HfZr3Ge4Si4 (C222)

This crystal was modelled from TiGeSi (F222; itself made from TiSi2 by substitution) by replacing Ti by Zr, then replacing 25% of the Zr by Hf in an ordered pattern.

Structure relaxed by PBEsol in the program VASP. Relaxed separately: the machine-learned potential PET-OMat-S.

Computing times, on virtual CPUs of a shared server
Method | k-points | One run
PBEsol (VASP) | 6×5×5 | 3.1 min on 2 CPUs
PET-OMat-S | n/a | under 1 s on 1 CPU
One run is the wall time to compute the 12-atom cell from scratch, at fixed geometry with those k-points, plus any analysis of its bands, orbitals and charges, which differs between methods.

The density of states is a broadened average over interpolated bands, and can be 20% or more from the value at the Fermi level itself.

The crystal is orthorhombic (C222). Its primitive cell in fractional coordinates:
a, b, c = 5.118, 6.277, 6.277 Å; α, β, γ = 91.91°, 90°, 90°
Si 0.5 0.3411 0.3411
Si 0 0.8432 0.8432
Si 0.5 0.6589 0.6589
Si 0 0.1568 0.1568
Hf 0.5 0 0
Zr 0 0.5 0.5
Zr 0.7502 0 0.5
Zr 0.2498 0.5 0
Ge 0.2507 0.8415 0.3402
Ge 0.7493 0.3402 0.8415
Ge 0.2507 0.1585 0.6598
Ge 0.7493 0.6598 0.1585

Property | PBEsol | PET-OMat-S
Formation energy (eV/atom) | −0.625 | −0.521
Volume per atom (Å³) | 16.79 | 17.44
Bulk modulus (GPa) | n/a | 118
Density of states within 0.4 eV of E_F (states/eV per atom) | 0.33 | n/a

It has no band gap in PBEsol.

At 0 K, PET-OMat-S finds no imaginary vibration in a supercell of 24 atoms.